Relaxed structures: ScNbO4

In ScNbO4 at 12 GPa, every Sc atom was replaced by Al, La or Lu. Each began in the structure of ScNbO4, and the atoms and the lattice relaxed at 12 GPa within its symmetry.

AlNbO4 (P-4m2), at 12 GPa, relaxed in PBEsol (VASP):
{"group": "P-4m2", "cell": {"a": 3.332, "c": 4.976}, "sites": [["Al", "1c", 0.5, 0.5, 0.5], ["Nb", "1a", 0, 0, 0], ["O", "2g", 0, 0.5, 0.3249], ["O", "2g", 0, 0.5, 0.8208]]}

LuNbO4 (P-4m2), at 12 GPa, relaxed in PBEsol (VASP) (doubtful):
{"group": "P-4m2", "cell": {"a": 3.475, "c": 5.098}, "sites": [["Lu", "1c", 0.5, 0.5, 0.5], ["Nb", "1a", 0, 0, 0], ["O", "2g", 0, 0.5, 0.268], ["O", "2g", 0, 0.5, 0.8061]]}
